Relaxed structures: Ti5Ni6Al

Films of Ti5Ni6Al with (001) faces were cut to different thicknesses. Each has the bulk's composition, and bare surfaces. Indices refer to the conventional cell of the ordered crystal (Immm). On the cubic axes of the simpler crystal in which Al and Ti aren't told apart, (001) is of the type {110}. The in-plane lattice was held at the bulk's, and all atoms relaxed.

The (001) surface of Ti5Ni6Al (Immm), 6.0 Å film, relaxed in r2SCAN (VASP):
12
Lattice="6.3865 0 0 0 4.0665 0 0 0 17.1931" pbc="T T F"
Ti 3.193 0 6.403
Ti 0 0 6.619
Ni 1.604 2.033 6.808
Ni 4.782 2.033 6.808
Ni 1.748 0 8.597
Ni 4.638 0 8.597
Al 0 2.033 8.597
Ti 3.193 2.033 8.597
Ni 1.604 2.033 10.386
Ni 4.782 2.033 10.386
Ti 0 0 10.574
Ti 3.193 0 10.79

The (001) surface of Ti5Ni6Al (Immm), 6.0 Å film, relaxed in PBEsol (Quantum ESPRESSO):
12
Lattice="6.3764 0 0 0 4.033 0 0 0 17.1931" pbc="T T F"
Ti 3.188 0 6.42
Ti 0 0 6.632
Ni 1.61 2.017 6.815
Ni 4.767 2.017 6.815
Ni 1.747 0 8.597
Ni 4.629 0 8.597
Al 0 2.017 8.597
Ti 3.188 2.017 8.597
Ni 1.61 2.017 10.378
Ni 4.767 2.017 10.378
Ti 0 0 10.562
Ti 3.188 0 10.773

The (001) surface of Ti5Ni6Al (Immm), 12.0 Å film, relaxed in r2SCAN (VASP):
24
Lattice="6.3865 0 0 0 4.0665 0 0 0 23.1686" pbc="T T F"
Ti 0 0 6.463
Ti 3.193 0 6.536
Ni 1.576 2.033 6.772
Ni 4.81 2.033 6.772
Ni 1.437 0 8.505
Ni 4.949 0 8.505
Al 0 2.033 8.589
Ti 3.193 2.033 8.6
Ti 3.193 0 10.488
Ti 0 0 10.627
Ni 1.465 2.033 10.599
Ni 4.921 2.033 10.599
Ti 3.193 2.033 12.542
Ni 1.728 0 12.569
Ni 4.659 0 12.569
Ti 0 2.033 12.68
Ti 0 0 14.568
Al 3.193 0 14.579
Ni 1.756 2.033 14.664
Ni 4.63 2.033 14.664
Ni 1.617 0 16.397
Ni 4.77 0 16.397
Ti 0 2.033 16.633
Ti 3.193 2.033 16.706

The (001) surface of Ti5Ni6Al (Immm), 12.0 Å film, relaxed in PBEsol (Quantum ESPRESSO):
24
Lattice="6.3764 0 0 0 4.033 0 0 0 23.1686" pbc="T T F"
Ti 0 0 6.496
Ti 3.188 0 6.623
Ni 1.554 2.017 6.801
Ni 4.822 2.017 6.801
Ni 1.423 0 8.527
Ni 4.953 0 8.527
Al 0 2.017 8.632
Ti 3.188 2.017 8.621
Ti 3.188 0 10.466
Ni 1.487 2.017 10.624
Ni 4.889 2.017 10.624
Ti 0 0 10.653
Ni 1.701 0 12.545
Ni 4.676 0 12.545
Ti 3.188 2.017 12.515
Ti 0 2.017 12.702
Ti 0 0 14.547
Al 3.188 0 14.536
Ni 1.765 2.017 14.642
Ni 4.612 2.017 14.642
Ni 1.634 0 16.367
Ni 4.742 0 16.367
Ti 0 2.017 16.545
Ti 3.188 2.017 16.672

The (001) surface of Ti5Ni6Al (Immm), 17.9 Å film, relaxed in r2SCAN (VASP):
36
Lattice="6.3865 0 0 0 4.0665 0 0 0 29.144" pbc="T T F"
Ti 0 0 6.412
Ti 3.193 0 6.506
Ni 1.58 2.033 6.729
Ni 4.806 2.033 6.729
Ni 1.432 0 8.46
Ni 4.954 0 8.46
Al 0 2.033 8.549
Ti 3.193 2.033 8.565
Ti 3.193 0 10.439
Ti 0 0 10.6
Ni 1.449 2.033 10.571
Ni 4.938 2.033 10.571
Ni 1.734 0 12.521
Ni 4.653 0 12.521
Ti 3.193 2.033 12.479
Ti 0 2.033 12.7
Ti 0 0 14.572
Al 3.193 0 14.572
Ni 1.782 2.033 14.572
Ni 4.605 2.033 14.572
Ti 0 2.033 16.444
Ni 1.734 0 16.623
Ni 4.653 0 16.623
Ti 3.193 2.033 16.665
Ti 0 0 18.544
Ni 1.449 2.033 18.573
Ni 4.938 2.033 18.573
Ti 3.193 0 18.705
Al 0 2.033 20.595
Ti 3.193 2.033 20.579
Ni 1.432 0 20.684
Ni 4.954 0 20.684
Ni 1.58 2.033 22.415
Ni 4.806 2.033 22.415
Ti 3.193 0 22.638
Ti 0 0 22.732

The (001) surface of Ti5Ni6Al (Immm), 17.9 Å film, relaxed in PBEsol (Quantum ESPRESSO):
36
Lattice="6.3764 0 0 0 4.033 0 0 0 29.144" pbc="T T F"
Ti 0 0 6.486
Ti 3.188 0 6.626
Ni 1.564 2.017 6.796
Ni 4.812 2.017 6.796
Ni 1.421 0 8.521
Ni 4.955 0 8.521
Al 0 2.017 8.62
Ti 3.188 2.017 8.63
Ti 3.188 0 10.459
Ni 1.463 2.017 10.621
Ni 4.914 2.017 10.621
Ti 0 0 10.659
Ni 1.712 0 12.54
Ni 4.665 0 12.54
Ti 3.188 2.017 12.484
Ti 0 2.017 12.738
Ti 0 0 14.572
Al 3.188 0 14.572
Ni 1.78 2.017 14.572
Ni 4.596 2.017 14.572
Ti 0 2.017 16.407
Ni 1.712 0 16.604
Ni 4.665 0 16.604
Ti 3.188 2.017 16.66
Ti 0 0 18.485
Ni 1.463 2.017 18.523
Ni 4.914 2.017 18.523
Ti 3.188 0 18.685
Al 0 2.017 20.524
Ti 3.188 2.017 20.514
Ni 1.421 0 20.623
Ni 4.955 0 20.623
Ni 1.564 2.017 22.348
Ni 4.812 2.017 22.348
Ti 3.188 0 22.518
Ti 0 0 22.658
